Computed properties of Fe2CoSn3 (Cmmm)

Fe2CoSn3 was built from CoSn (P6/mmm) by replacing 66.7% of the Co by Fe in an ordered pattern.

Method
We optimised the atoms and lattice with plane-wave PBEsol in VASP, keeping the symmetry. For comparison we relaxed it with the machine-learned potential PET-OMat-S.

Computing times, on virtual CPUs of a shared server
Method | k-points | One run
PBEsol (VASP) | 9×9×9 | 7.4 min on 8 CPUs
PET-OMat-S | n/a | under 1 s on 1 CPU
One run is the wall time to compute the 6-atom cell from scratch, at fixed geometry with those k-points, plus any analysis of its bands, orbitals and charges, which differs between methods.

The density of states is a broadened average over interpolated bands, and can be 20% or more from the value at the Fermi level itself. Bulk Fe2CoSn3 was computed with parallel spins. At its relaxed geometry under PBEsol, one antiparallel start ends about 200 meV per magnetic atom higher, and no other order was tried.

Structure
Orthorhombic, Cmmm (No. 65), with a = 5.111 Å, b = 9.236 Å, c = 4.266 Å
Fe 4e (1/4, 1/4, 0)
Co 2b (0, 1/2, 0)
Sn 4j (0, 0.337, 1/2), 2a (0, 0, 0)

Properties
Property | Method and value
Formation energy (eV/atom) | PBEsol gives −0.084, PET-OMat-S gives −0.013
Spin moment per atom (μB) | PBEsol gives 0.43
Volume per atom (Å³) | PBEsol gives 16.78, PET-OMat-S gives 17.76
Bulk modulus (GPa) | PET-OMat-S gives 85
Density of states within 0.4 eV of E_F (states/eV per atom) | PBEsol gives 0.88

It has no band gap in PBEsol, and the states at the Fermi level are mainly Fe d and Co d.

Stability
At 0 K, PET-OMat-S finds no imaginary vibration in a supercell of 48 atoms. Its PBEsol energy of mixing from CoSn and FeSn in the P6/mmm structure is +18 meV/atom.